Relaxed structures: NbRu2Al

Films of NbRu2Al with (110) faces were cut to different thicknesses. Each has the bulk's composition, and bare surfaces. The in-plane lattice was held at the bulk's, and all atoms relaxed.

The (110) surface of NbRu2Al (P4/mmm), 4.3 Å film, relaxed in LDA (GPAW):
8
Lattice="6.0124 0 0 0 4.3228 0 0 0 15.1632" pbc="T T F"
Al 0 2.161 6.427
Nb 3.006 2.161 6.438
Ru 1.534 0 6.672
Ru 4.478 0 6.672
Ru 1.534 2.161 8.491
Ru 4.478 2.161 8.491
Al 0 0 8.736
Nb 3.006 0 8.725

The (110) surface of NbRu2Al (P4/mmm), 6.5 Å film, relaxed in LDA (GPAW):
12
Lattice="6.0124 0 0 0 4.3228 0 0 0 17.3264" pbc="T T F"
Al 0 2.161 6.395
Nb 3.006 2.161 6.474
Ru 1.451 0 6.64
Ru 4.561 0 6.64
Al 0 0 8.663
Nb 3.006 0 8.663
Ru 1.503 2.161 8.663
Ru 4.51 2.161 8.663
Ru 1.451 0 10.686
Ru 4.561 0 10.686
Al 0 2.161 10.931
Nb 3.006 2.161 10.853

The (110) surface of NbRu2Al (P4/mmm), 8.7 Å film, relaxed in LDA (GPAW):
16
Lattice="6.0124 0 0 0 4.3228 0 0 0 19.4895" pbc="T T F"
Al 0 2.161 6.42
Nb 3.006 2.161 6.428
Ru 1.462 0 6.66
Ru 4.551 0 6.66
Nb 3.006 0 8.623
Al 0 0 8.708
Ru 1.487 2.161 8.654
Ru 4.525 2.161 8.654
Ru 1.487 0 10.836
Ru 4.525 0 10.836
Al 0 2.161 10.781
Nb 3.006 2.161 10.867
Ru 1.462 2.161 12.83
Ru 4.551 2.161 12.83
Al 0 0 13.069
Nb 3.006 0 13.061
